Relaxed structures: Ga2Au2Sn

In Ga2Au2Sn, every Ga atom was replaced by Al, Pd or Bi. Each began in the structure of Ga2Au2Sn, and the atoms and the lattice relaxed within its symmetry.

Ga2Au2Sn (P3m1), relaxed in r2SCAN (VASP):
{"group": "P3m1", "cell": {"a": 4.184, "c": 7.025}, "sites": [["Au", "1b", "1/3", "2/3", 0.0138], ["Au", "1c", "2/3", "1/3", 0.2232], ["Ga", "1a", 0, 0, 0.3599], ["Ga", "1c", "2/3", "1/3", 0.591], ["Sn", "1a", 0, 0, 0.812]]}

Ga2Au2Sn (P3m1), relaxed in PBEsol (VASP):
{"group": "P3m1", "cell": {"a": 4.251, "c": 6.69}, "sites": [["Au", "1b", "1/3", "2/3", 0.0174], ["Au", "1c", "2/3", "1/3", 0.2175], ["Ga", "1a", 0, 0, 0.3427], ["Ga", "1c", "2/3", "1/3", 0.6005], ["Sn", "1a", 0, 0, 0.822]]}

Al2Au2Sn (P3m1), unstable to distortion according to a learned potential, relaxed in PBEsol (VASP):
{"group": "P3m1", "cell": {"a": 4.302, "c": 6.426}, "sites": [["Al", "1a", 0, 0, 0.3227], ["Al", "1c", "2/3", "1/3", 0.6125], ["Au", "1b", "1/3", "2/3", 0.0261], ["Au", "1c", "2/3", "1/3", 0.2297], ["Sn", "1a", 0, 0, 0.809]]}

Pd2Au2Sn (P3m1), relaxed in PBEsol (VASP):
{"group": "P3m1", "cell": {"a": 4.42, "c": 5.432}, "sites": [["Au", "1b", "1/3", "2/3", 0.0233], ["Au", "1c", "2/3", "1/3", 0.342], ["Pd", "1a", 0, 0, 0.1533], ["Pd", "1c", "2/3", "1/3", 0.8352], ["Sn", "1a", 0, 0, 0.6461]]}

Bi2Au2Sn (P3m1), unstable to distortion according to a learned potential, relaxed in PBEsol (VASP) (doubtful: it relaxed to a cell whose proportions differ from the given one's by over 8%):
{"group": "P3m1", "cell": {"a": 4.394, "c": 7.727}, "sites": [["Au", "1b", "1/3", "2/3", 0.0125], ["Au", "1c", "2/3", "1/3", 0.1621], ["Bi", "1a", 0, 0, 0.348], ["Bi", "1c", "2/3", "1/3", 0.6084], ["Sn", "1a", 0, 0, 0.869]]}

Al2Au2Sn (P3m1), held on the lattice of Ga2Au2Sn, relaxed in r2SCAN (VASP):
{"group": "P3m1", "cell": {"a": 4.181, "c": 7.033}, "sites": [["Al", "1a", 0, 0, 0.3516], ["Al", "1c", "2/3", "1/3", 0.5902], ["Au", "1b", "1/3", "2/3", 0.0217], ["Au", "1c", "2/3", "1/3", 0.2349], ["Sn", "1a", 0, 0, 0.8015]]}

Al2Au2Sn (P3m1), held on the lattice of Ga2Au2Sn, relaxed in PBEsol (VASP):
{"group": "P3m1", "cell": {"a": 4.251, "c": 6.689}, "sites": [["Al", "1a", 0, 0, 0.3295], ["Al", "1c", "2/3", "1/3", 0.6022], ["Au", "1b", "1/3", "2/3", 0.0259], ["Au", "1c", "2/3", "1/3", 0.2308], ["Sn", "1a", 0, 0, 0.8115]]}
